Computed properties of Hf8CuRuRh2 (I4/mmm)

This crystal was derived from Zr4RuRh (P4/mmm) by replacing 50% of the Ru by Cu in an ordered pattern, then replacing Zr by Hf.

How was it computed?
r2SCAN: meta-GGA DFT, gave the structure
HSE06: hybrid DFT, relaxed for itself
PBEsol: plane-wave DFT, relaxed for itself
PET-MAD-S 1.6: machine-learned potential, relaxed for itself

Computing times, on virtual CPUs of a shared AMD EPYC server
Method | k-points | One run
r2SCAN | 7×7×7 | 3.4 min on 1 CPU
PBEsol | 7×7×7 | 2.4 min on 1 CPU
r2SCAN+SOC | 7×7×7 | 3.7 min on 8 CPUs
HSE06 | 7×7×7 | 90 s on 16 CPUs
PET-MAD-S 1.6 | n/a | 1 s on 1 CPU
One run is the wall time to compute the 12-atom cell from scratch, at fixed geometry with those k-points, plus any analysis of its bands, orbitals and charges, which differs between methods.

HSE06 tends to make a metal's bands too wide and its moments too large, so a GGA is often nearer to measurement. The density of states is a broadened average over interpolated bands, and can be 20% or more from the value at the Fermi level itself.

Where are the atoms?
The crystal is tetragonal, I4/mmm (No. 139), with a = 4.585 Å, c = 21.163 Å. Its sites are Hf 4e (0, 0, 0.1723), 4e (0, 0, 0.3273), 8g (0, 1/2, 0.0769); Cu 2a (0, 0, 0); Ru 2b (0, 0, 1/2); Rh 4d (0, 1/2, 1/4).

What does the calculation predict?
Property | r2SCAN | HSE06 | PBEsol | PET-MAD-S 1.6
Formation energy (eV/atom) | −0.477 | −0.521 | −0.446 | −0.490
Volume per atom (Å³) | 18.54 | 18.69 | 18.11 | 18.63
Bulk modulus (GPa) | n/a | n/a | 155 | 130
Density of states within 0.4 eV of E_F (states/eV per atom) | 0.70 | 0.53 | 0.75 | n/a
Shear modulus (GPa) | n/a | n/a | 67 | 52
Debye temperature from elasticity (K) | n/a | n/a | 280 | 247
Highest phonon at Γ (cm⁻¹) | 178 | n/a | 178 | 168

It has no band gap in r2SCAN. It has none in HSE06 either.

What is known of its stability?
At 0 K, r2SCAN finds no imaginary vibration at the zone centre.